Crystal record: MnCoFe3Ni3 (P-4m2)

This crystal was derived from MnCoNi6 (P4/mmm; itself made from Ni3Fe by substitution) by replacing 50% of the Ni by Fe in an ordered pattern.

Method
The geometry is from PBE (Quantum ESPRESSO, 45 Ry cutoff) under symmetry constraints. Single-point runs followed with r2SCAN (our DFT code). Values from the machine-learned potential PET-OMat-S follow a separate relaxation.

Computing times, on virtual CPUs of a shared Intel Xeon (Granite Rapids) server
Method | k-points | One run
PBE (Quantum ESPRESSO) | 11×11×6 | 3.9 min on 16 CPUs
r2SCAN (our DFT code) | 11×11×6 | not given
PET-OMat-S | n/a | under 1 s on 1 CPU
One run is the wall time to compute the 8-atom cell from scratch, at fixed geometry with those k-points, plus any analysis of its bands, orbitals and charges, which differs between methods.

The density of states is a broadened average over interpolated bands, and can be 20% or more from the value at the Fermi level itself. The formation energy's elemental references include antiferromagnetic fcc Mn. The spins were started parallel, and another order may lie lower.

Structure
data_MnCoFe3Ni3
_symmetry_space_group_name_H-M 'P-4m2'
_symmetry_Int_Tables_number 115
_cell_length_a 3.536
_cell_length_b 3.536
_cell_length_c 7.347
_cell_angle_alpha 90
_cell_angle_beta 90
_cell_angle_gamma 90
loop_
_atom_site_label
_atom_site_fract_x
_atom_site_fract_y
_atom_site_fract_z
Mn1 0 0 0
Co1 0 0 0.5
Fe1 0.5 0.5 0
Fe2 0.5 0 0.2647
Ni1 0 0.5 0.2583
Ni2 0.5 0.5 0.5

Stability
At 0 K, PET-OMat-S finds no imaginary vibration in a supercell of 32 atoms.

Properties
Property | Method and value
Formation energy (eV/atom) | PET-OMat-S gives 0.016
Spin moment per atom (μB) | PBE gives 1.77, r2SCAN gives 1.98
Volume per atom (Å³) | PBE gives 11.48, PET-OMat-S gives 11.19
Bulk modulus (GPa) | PET-OMat-S gives 98
Density of states within 0.4 eV of E_F (states/eV per atom) | PBE gives 1.12, r2SCAN gives 0.78

It has no band gap in PBE, and the states at the Fermi level are mainly Fe d and Ni d. The force field MEAM disagrees on the bulk modulus, giving 176 GPa. PBEsol in our DFT code has no result, as it didn't converge within the allowed steps.